Relaxed structures: SrPdGa3

A uniaxial stress strained SrPdGa3 along [100]. Positive strain is tensile. Indices refer to the conventional cell of the ordered crystal (Cmcm). The atoms and the rest of the lattice relaxed, so that the only stress is the imposed one.

SrPdGa3 (Cmcm), relaxed in r2SCAN (VASP):
{"group": "Cmcm", "cell": {"a": 6.429, "b": 10.421, "c": 6.012}, "sites": [["Ga", "4c", 0, 0.3403, 0.75], ["Ga", "8e", 0.2199, 0.5, 0], ["Pd", "4c", 0, 0.0989, 0.75], ["Sr", "4c", 0, 0.2355, 0.25]]}

SrPdGa3 (Cmcm), relaxed in PBEsol (GPAW):
{"group": "Cmcm", "cell": {"a": 6.389, "b": 10.369, "c": 5.999}, "sites": [["Ga", "4c", 0, 0.3372, 0.75], ["Ga", "8e", 0.2212, 0.5, 0], ["Pd", "4c", 0, 0.0977, 0.75], ["Sr", "4c", 0, 0.236, 0.25]]}

SrPdGa3 (Cmcm), +1% uniaxial strain along [100], relaxed in r2SCAN (VASP):
{"group": "Cmcm", "cell": {"a": 6.493, "b": 10.398, "c": 5.991}, "sites": [["Ga", "4c", 0, 0.34, 0.75], ["Ga", "8e", 0.2196, 0.5, 0], ["Pd", "4c", 0, 0.0979, 0.75], ["Sr", "4c", 0, 0.235, 0.25]]}

SrPdGa3 (Cmcm), +1% uniaxial strain along [100], relaxed in PBEsol (GPAW):
{"group": "Cmcm", "cell": {"a": 6.453, "b": 10.344, "c": 5.976}, "sites": [["Ga", "4c", 0, 0.3368, 0.75], ["Ga", "8e", 0.2206, 0.5, 0], ["Pd", "4c", 0, 0.0965, 0.75], ["Sr", "4c", 0, 0.2354, 0.25]]}

SrPdGa3 (Cmcm), +2% uniaxial strain along [100], relaxed in r2SCAN (VASP):
{"group": "Cmcm", "cell": {"a": 6.558, "b": 10.376, "c": 5.968}, "sites": [["Ga", "4c", 0, 0.3401, 0.75], ["Ga", "8e", 0.2196, 0.5, 0], ["Pd", "4c", 0, 0.0971, 0.75], ["Sr", "4c", 0, 0.2345, 0.25]]}

SrPdGa3 (Cmcm), +2% uniaxial strain along [100], relaxed in PBEsol (GPAW):
{"group": "Cmcm", "cell": {"a": 6.517, "b": 10.32, "c": 5.953}, "sites": [["Ga", "4c", 0, 0.3366, 0.75], ["Ga", "8e", 0.2204, 0.5, 0], ["Pd", "4c", 0, 0.0954, 0.75], ["Sr", "4c", 0, 0.2348, 0.25]]}

SrPdGa3 (Cmcm), +3% uniaxial strain along [100], relaxed in r2SCAN (VASP):
{"group": "Cmcm", "cell": {"a": 6.622, "b": 10.356, "c": 5.947}, "sites": [["Ga", "4c", 0, 0.3402, 0.75], ["Ga", "8e", 0.2198, 0.5, 0], ["Pd", "4c", 0, 0.0963, 0.75], ["Sr", "4c", 0, 0.2341, 0.25]]}

SrPdGa3 (Cmcm), +3% uniaxial strain along [100], relaxed in PBEsol (GPAW):
{"group": "Cmcm", "cell": {"a": 6.581, "b": 10.297, "c": 5.931}, "sites": [["Ga", "4c", 0, 0.3367, 0.75], ["Ga", "8e", 0.2205, 0.5, 0], ["Pd", "4c", 0, 0.0946, 0.75], ["Sr", "4c", 0, 0.2343, 0.25]]}

SrPdGa3 (Cmcm), +3% uniaxial strain along [100], other dimensions held, relaxed in r2SCAN (VASP):
{"group": "Cmcm", "cell": {"a": 6.622, "b": 10.418, "c": 6.014}, "sites": [["Ga", "4c", 0, 0.3409, 0.75], ["Ga", "8e", 0.2214, 0.5, 0], ["Pd", "4c", 0, 0.0973, 0.75], ["Sr", "4c", 0, 0.2347, 0.25]]}

SrPdGa3 (Cmcm), +3% uniaxial strain along [100], other dimensions held, relaxed in PBEsol (GPAW):
{"group": "Cmcm", "cell": {"a": 6.581, "b": 10.369, "c": 5.999}, "sites": [["Ga", "4c", 0, 0.3375, 0.75], ["Ga", "8e", 0.2221, 0.5, 0], ["Pd", "4c", 0, 0.0958, 0.75], ["Sr", "4c", 0, 0.235, 0.25]]}
